Orthorhombic Nb6MoOs from first principles

This crystal was derived from Nb6MoRu (I4/mmm) by rearranging the Mo and Ru atoms into a pattern of space group Pmmm, then replacing Ru by Os.

Method
The geometry is from r2SCAN (VASP, 450 eV cutoff) under symmetry constraints. Single-point runs followed with the hybrid HSE06 (VASP). Values from PBEsol (Quantum ESPRESSO) and the machine-learned potential MACE-MPA-0 follow a separate relaxation.

Computing times, on virtual CPUs of a shared Intel Xeon server
Method | k-points | One run
r2SCAN (VASP) | 11×6×6 | not given
r2SCAN (GPAW) | 11×6×6 | 8.6 min on 8 CPUs
PBEsol (Quantum ESPRESSO) | 11×6×6 | not given
mBEEF (VASP) | 11×6×6 | not given
r2SCAN+rVV10 (VASP) | 11×6×6 | not given
HSE06 (VASP) | 10×6×6 | not given
MACE-MPA-0 | n/a | under 1 s on 1 CPU
One run is the wall time to compute the 8-atom cell from scratch, at fixed geometry with those k-points, plus any analysis of its bands, orbitals and charges, which differs between methods. HSE06 (VASP) takes its exact exchange from every second k-point along each axis.

HSE06 tends to make a metal's bands too wide and its moments too large, so a GGA is often nearer to measurement. The density of states is a broadened average over interpolated bands, and can be 20% or more from the value at the Fermi level itself.

Properties
Formation energy (eV/atom): r2SCAN gives −0.192, PBEsol gives −0.158, MACE-MPA-0 gives −0.154
Volume per atom (Å³): r2SCAN gives 17.07, PBEsol gives 16.65, MACE-MPA-0 gives 17.31
Bulk modulus (GPa): MACE-MPA-0 gives 245
Density of states at E_F (states/eV per atom): r2SCAN gives 0.63, HSE06 gives 0.54, PBEsol gives 0.64

It has no band gap in r2SCAN, and the states at the Fermi level are mainly Nb d. It has none in HSE06 either.

Stability
At 0 K, MACE-MPA-0 finds no imaginary vibration in a supercell of 16 atoms.

Structure
data_Nb6MoOs
_symmetry_space_group_name_H-M 'Pmmm'
_symmetry_Int_Tables_number 47
_cell_length_a 3.237
_cell_length_b 6.458
_cell_length_c 6.532
_cell_angle_alpha 90
_cell_angle_beta 90
_cell_angle_gamma 90
loop_
_atom_site_label
_atom_site_fract_x
_atom_site_fract_y
_atom_site_fract_z
Nb1 0 0 0.5
Nb2 0 0.5 0.5
Nb3 0.5 0.2506 0.2427
Mo1 0 0 0
Os1 0 0.5 0